Relaxed structures: Nb5Fe

In Nb5Fe, a fraction x of the Fe atoms was replaced by Co. Every composition used one cell of 12 atoms with 2 of these sites, and the atoms and the lattice relaxed.

Nb10FeCo (I4/mmm), spin-polarized, relaxed in r2SCAN+rVV10:
{"group": "I4/mmm", "cell": {"a": 4.586, "c": 19.156}, "sites": [["Co", "2b", 0, 0, 0.5], ["Fe", "2a", 0, 0, 0], ["Nb", "4d", 0, 0.5, 0.25], ["Nb", "4e", 0, 0, 0.1632], ["Nb", "4e", 0, 0, 0.3356], ["Nb", "8g", 0, 0.5, 0.0771]]}

Nb10FeCo (I4/mmm), spin-polarized, relaxed in HSE06:
{"group": "I4/mmm", "cell": {"a": 4.608, "c": 19.206}, "sites": [["Co", "2b", 0, 0, 0.5], ["Fe", "2a", 0, 0, 0], ["Nb", "4d", 0, 0.5, 0.25], ["Nb", "4e", 0, 0, 0.1636], ["Nb", "4e", 0, 0, 0.3342], ["Nb", "8g", 0, 0.5, 0.0784]]}

Nb10FeCo (I4/mmm), spin-polarized, relaxed in HSEsol:
{"group": "I4/mmm", "cell": {"a": 4.575, "c": 19.001}, "sites": [["Co", "2b", 0, 0, 0.5], ["Fe", "2a", 0, 0, 0], ["Nb", "4d", 0, 0.5, 0.25], ["Nb", "4e", 0, 0, 0.1633], ["Nb", "4e", 0, 0, 0.3346], ["Nb", "8g", 0, 0.5, 0.0781]]}

Nb5Co (P4/mmm), relaxed in r2SCAN+rVV10:
{"group": "P4/mmm", "cell": {"a": 3.232, "c": 9.51}, "sites": [["Co", "1d", 0.5, 0.5, 0.5], ["Nb", "1a", 0, 0, 0], ["Nb", "2g", 0, 0, 0.3484], ["Nb", "2h", 0.5, 0.5, 0.174]]}

Nb5Co (P4/mmm), relaxed in HSE06:
{"group": "P4/mmm", "cell": {"a": 3.221, "c": 9.544}, "sites": [["Co", "1d", 0.5, 0.5, 0.5], ["Nb", "1a", 0, 0, 0], ["Nb", "2g", 0, 0, 0.3478], ["Nb", "2h", 0.5, 0.5, 0.1735]]}

Nb5Co (P4/mmm), relaxed in HSEsol:
{"group": "P4/mmm", "cell": {"a": 3.199, "c": 9.465}, "sites": [["Co", "1d", 0.5, 0.5, 0.5], ["Nb", "1a", 0, 0, 0], ["Nb", "2g", 0, 0, 0.3484], ["Nb", "2h", 0.5, 0.5, 0.1736]]}
